Relaxed structures: Mg3Cd3S2Te4

Superlattices of Mg3Cd3S2Te4 and Mg3Cd3Se2Te4 were built with (001) interfaces. Each has n planes of S and then n of Se, and n was varied. Indices refer to the conventional cell of the ordered crystal (Cm). On the tetragonal axes of the simpler crystal in which Mg and Cd aren't told apart, (001) is of the type {101}. Each stands free: its atoms and lattice relaxed, so the two kinds of layer share one in-plane lattice. The two pure crystals are given unstrained, in the same structure.

Mg3Cd3S2Te4 (Cm), relaxed in PBEsol (GPAW):
{"group": "Cm", "cell": {"a": 18.685, "b": 4.431, "c": 8.851, "beta": 103.7}, "sites": [["Cd", "2a", 0.18, 0.5, 0.34], ["Cd", "2a", 0.4991, 0.5, 0.5002], ["Cd", "2a", 0.4995, 0.5, 0.9992], ["Mg", "2a", 0.1866, 0.5, 0.8432], ["Mg", "2a", 0.316, 0, 0.6575], ["Mg", "2a", 0.3167, 0, 0.1588], ["S", "2a", 0.2511, 0, 0.8759], ["S", "2a", 0.2532, 0, 0.3763], ["Te", "2a", 0.0918, 0.5, 0.5514], ["Te", "2a", 0.092, 0.5, 0.0405], ["Te", "2a", 0.4065, 0.5, 0.7038], ["Te", "2a", 0.4076, 0.5, 0.2033]]}

Mg3Cd3S2Te4 (Cm), relaxed in r2SCAN (VASP):
{"group": "Cm", "cell": {"a": 18.914, "b": 4.463, "c": 8.89, "beta": 103.59}, "sites": [["Cd", "2a", 0.0005, 0, 0.0011], ["Cd", "2a", 0.0014, 0, 0.4998], ["Cd", "2a", 0.3192, 0, 0.6594], ["Mg", "2a", 0.1832, 0.5, 0.8419], ["Mg", "2a", 0.184, 0.5, 0.3418], ["Mg", "2a", 0.3132, 0, 0.1569], ["S", "2a", 0.2452, 0.5, 0.623], ["S", "2a", 0.2492, 0.5, 0.1243], ["Te", "2a", 0.0939, 0, 0.7978], ["Te", "2a", 0.0952, 0, 0.2966], ["Te", "2a", 0.4072, 0, 0.9604], ["Te", "2a", 0.4077, 0, 0.4471]]}

Mg3Cd3SeSTe4 (Cm), 1 + 1 superlattice, relaxed in PBEsol (GPAW):
{"group": "Cm", "cell": {"a": 18.954, "b": 4.452, "c": 8.903, "beta": 103.59}, "sites": [["Cd", "2a", 0.0021, 0, 0.0003], ["Cd", "2a", 0.3206, 0, 0.6617], ["Cd", "2a", 0.4993, 0.5, 0.5003], ["Mg", "2a", 0.18, 0.5, 0.8304], ["Mg", "2a", 0.1802, 0.5, 0.3497], ["Mg", "2a", 0.3201, 0, 0.1588], ["S", "2a", 0.2481, 0.5, 0.6245], ["Se", "2a", 0.2477, 0.5, 0.1234], ["Te", "2a", 0.091, 0, 0.2978], ["Te", "2a", 0.0912, 0, 0.7932], ["Te", "2a", 0.4088, 0, 0.4527], ["Te", "2a", 0.4109, 0, 0.9572]]}

Mg3Cd3SeSTe4 (Cm), 1 + 1 superlattice, relaxed in r2SCAN (VASP):
{"group": "Cm", "cell": {"a": 19.157, "b": 4.488, "c": 8.945, "beta": 103.5}, "sites": [["Cd", "2a", 0.0001, 0, 0.4997], ["Cd", "2a", 0.1803, 0.5, 0.339], ["Cd", "2a", 0.4979, 0.5, 0.9994], ["Mg", "2a", 0.1804, 0.5, 0.8412], ["Mg", "2a", 0.3196, 0, 0.6513], ["Mg", "2a", 0.32, 0, 0.1685], ["S", "2a", 0.2538, 0, 0.3764], ["Se", "2a", 0.2516, 0, 0.8763], ["Te", "2a", 0.09, 0.5, 0.0419], ["Te", "2a", 0.0917, 0.5, 0.5489], ["Te", "2a", 0.4072, 0.5, 0.7017], ["Te", "2a", 0.4073, 0.5, 0.2056]]}

Mg3Cd3SeSTe4 (Cm), 2 + 2 superlattice, relaxed in HSE06 (VASP):
{"group": "Cm", "cell": {"a": 19.187, "b": 4.482, "c": 17.888, "beta": 103.48}, "sites": [["Cd", "2a", 0.001, 0, 0.0008], ["Cd", "2a", 0.1746, 0.5, 0.6693], ["Cd", "2a", 0.1809, 0.5, 0.1696], ["Cd", "2a", 0.4978, 0.5, 0.4978], ["Cd", "2a", 0.4987, 0.5, 0.7526], ["Cd", "2a", 0.4989, 0.5, 0.2478], ["Mg", "2a", 0.1799, 0.5, 0.4192], ["Mg", "2a", 0.1853, 0.5, 0.9222], ["Mg", "2a", 0.318, 0, 0.0789], ["Mg", "2a", 0.3193, 0, 0.8372], ["Mg", "2a", 0.3198, 0, 0.3231], ["Mg", "2a", 0.3227, 0, 0.5807], ["S", "2a", 0.2497, 0, 0.9399], ["S", "2a", 0.2543, 0, 0.1858], ["Se", "2a", 0.2517, 0, 0.4359], ["Se", "2a", 0.2544, 0, 0.691], ["Te", "2a", 0.0891, 0.5, 0.5188], ["Te", "2a", 0.0906, 0.5, 0.7785], ["Te", "2a", 0.0909, 0.5, 0.2729], ["Te", "2a", 0.0928, 0.5, 0.0205], ["Te", "2a", 0.4065, 0.5, 0.1002], ["Te", "2a", 0.4065, 0.5, 0.8547], ["Te", "2a", 0.4069, 0.5, 0.3493], ["Te", "2a", 0.4098, 0.5, 0.6032]]}

Mg3Cd3SeSTe4 (Cm), 2 + 2 superlattice, relaxed in PBEsol (GPAW):
{"group": "Cm", "cell": {"a": 18.857, "b": 4.458, "c": 17.874, "beta": 103.71}, "sites": [["Cd", "2a", 0.0011, 0, 0.0011], ["Cd", "2a", 0.174, 0.5, 0.6692], ["Cd", "2a", 0.1807, 0.5, 0.1695], ["Cd", "2a", 0.4978, 0.5, 0.4982], ["Cd", "2a", 0.499, 0.5, 0.7523], ["Cd", "2a", 0.4993, 0.5, 0.2475], ["Mg", "2a", 0.1794, 0.5, 0.419], ["Mg", "2a", 0.1852, 0.5, 0.9221], ["Mg", "2a", 0.3175, 0, 0.079], ["Mg", "2a", 0.3192, 0, 0.8372], ["Mg", "2a", 0.3197, 0, 0.3227], ["Mg", "2a", 0.3222, 0, 0.5809], ["S", "2a", 0.2495, 0, 0.9399], ["S", "2a", 0.2531, 0, 0.1855], ["Se", "2a", 0.2522, 0, 0.4357], ["Se", "2a", 0.2535, 0, 0.691], ["Te", "2a", 0.0886, 0.5, 0.5197], ["Te", "2a", 0.0901, 0.5, 0.7775], ["Te", "2a", 0.0906, 0.5, 0.2718], ["Te", "2a", 0.0923, 0.5, 0.0213], ["Te", "2a", 0.4074, 0.5, 0.1005], ["Te", "2a", 0.4081, 0.5, 0.8549], ["Te", "2a", 0.4086, 0.5, 0.3497], ["Te", "2a", 0.4108, 0.5, 0.6036]]}

Mg3Cd3SeSTe4 (Cm), 2 + 2 superlattice, relaxed in r2SCAN (VASP):
{"group": "Cm", "cell": {"a": 19.083, "b": 4.49, "c": 17.95, "beta": 103.61}, "sites": [["Cd", "2a", 0.001, 0, 0.001], ["Cd", "2a", 0.1748, 0.5, 0.6693], ["Cd", "2a", 0.1816, 0.5, 0.1699], ["Cd", "2a", 0.4977, 0.5, 0.4979], ["Cd", "2a", 0.4985, 0.5, 0.7525], ["Cd", "2a", 0.4988, 0.5, 0.2476], ["Mg", "2a", 0.1801, 0.5, 0.4191], ["Mg", "2a", 0.1856, 0.5, 0.9222], ["Mg", "2a", 0.3175, 0, 0.0787], ["Mg", "2a", 0.3189, 0, 0.8371], ["Mg", "2a", 0.3195, 0, 0.3232], ["Mg", "2a", 0.3221, 0, 0.5805], ["S", "2a", 0.2496, 0, 0.9398], ["S", "2a", 0.2548, 0, 0.186], ["Se", "2a", 0.2517, 0, 0.4358], ["Se", "2a", 0.2548, 0, 0.6911], ["Te", "2a", 0.0894, 0.5, 0.519], ["Te", "2a", 0.0908, 0.5, 0.7784], ["Te", "2a", 0.0911, 0.5, 0.2728], ["Te", "2a", 0.0932, 0.5, 0.0209], ["Te", "2a", 0.406, 0.5, 0.1], ["Te", "2a", 0.4063, 0.5, 0.8547], ["Te", "2a", 0.4068, 0.5, 0.3493], ["Te", "2a", 0.4094, 0.5, 0.6031]]}

Mg3Cd3Se2Te4 (Cm), relaxed in PBEsol (GPAW):
{"group": "Cm", "cell": {"a": 19.19, "b": 4.476, "c": 8.948, "beta": 103.48}, "sites": [["Cd", "2a", 0.1744, 0.5, 0.3372], ["Cd", "2a", 0.4993, 0.5, 0.5], ["Cd", "2a", 0.4996, 0.5, 0.9994], ["Mg", "2a", 0.1787, 0.5, 0.8393], ["Mg", "2a", 0.323, 0, 0.6618], ["Mg", "2a", 0.3235, 0, 0.1614], ["Se", "2a", 0.2506, 0, 0.8756], ["Se", "2a", 0.2526, 0, 0.3761], ["Te", "2a", 0.0885, 0.5, 0.5481], ["Te", "2a", 0.0887, 0.5, 0.0404], ["Te", "2a", 0.4102, 0.5, 0.7054], ["Te", "2a", 0.4109, 0.5, 0.2051]]}

Mg3Cd3Se2Te4 (Cm), relaxed in r2SCAN (VASP):
{"group": "Cm", "cell": {"a": 19.375, "b": 4.509, "c": 9.0, "beta": 103.43}, "sites": [["Cd", "2a", 0.1753, 0.5, 0.3378], ["Cd", "2a", 0.4988, 0.5, 0.5002], ["Cd", "2a", 0.4996, 0.5, 0.999], ["Mg", "2a", 0.1793, 0.5, 0.8395], ["Mg", "2a", 0.3225, 0, 0.6623], ["Mg", "2a", 0.3232, 0, 0.1605], ["Se", "2a", 0.2504, 0, 0.8755], ["Se", "2a", 0.2543, 0, 0.3768], ["Te", "2a", 0.0892, 0.5, 0.55], ["Te", "2a", 0.0896, 0.5, 0.0394], ["Te", "2a", 0.4083, 0.5, 0.705], ["Te", "2a", 0.4095, 0.5, 0.204]]}
